Relaxed structures: NaOH

Films of NaOH with (010) faces were cut to different thicknesses. Each has the bulk's composition, and bare surfaces. The in-plane lattice was held at the bulk's, and all atoms relaxed.

The (010) surface of NaOH (P21/m), 5.1 Å film, relaxed in PBEsol (Quantum ESPRESSO):
9
Lattice="5.6816 0.0007 0 -0.9869 3.2702 0 0 0 16.3747" pbc="T T F"
H 1.773 0.081 5.882
O 0.686 2.672 6.582
Na 4.163 2.159 6.693
H 3.398 0.081 8.187
O 4.325 0.432 8.187
Na 1.053 1.087 8.187
Na 4.163 2.159 9.681
O 0.686 2.672 9.793
H 1.773 0.081 10.493

The (010) surface of NaOH (P21/m), 6.7 Å film, relaxed in PBEsol (Quantum ESPRESSO):
12
Lattice="5.6816 0.0007 0 -0.9869 3.2702 0 0 0 18.0621" pbc="T T F"
H 1.913 0.35 6.088
Na 4.364 2.28 6.682
O 0.874 2.882 6.732
H 3.403 0.158 7.651
O 4.288 0.478 8.003
Na 0.941 1.184 8.343
Na 3.754 2.087 9.719
O 0.406 2.793 10.059
H 1.292 3.113 10.411
O 3.82 0.389 11.33
Na 0.331 0.991 11.381
H 2.782 2.921 11.974

The (010) surface of NaOH (P21/m), 8.4 Å film, relaxed in PBEsol (Quantum ESPRESSO):
15
Lattice="5.6816 0.0007 0 -0.9869 3.2702 0 0 0 19.7495" pbc="T T F"
H 1.805 0.159 5.927
O 0.748 2.779 6.658
Na 4.222 2.177 6.777
H 3.29 0.073 7.729
O 4.155 0.377 8.131
Na 0.92 1.105 8.233
Na 3.946 2.092 9.875
O 0.475 2.742 9.875
H 1.408 3.062 9.875
Na 0.92 1.105 11.517
O 4.155 0.377 11.618
H 3.29 0.073 12.02
Na 4.222 2.177 12.973
O 0.748 2.779 13.092
H 1.805 0.159 13.822
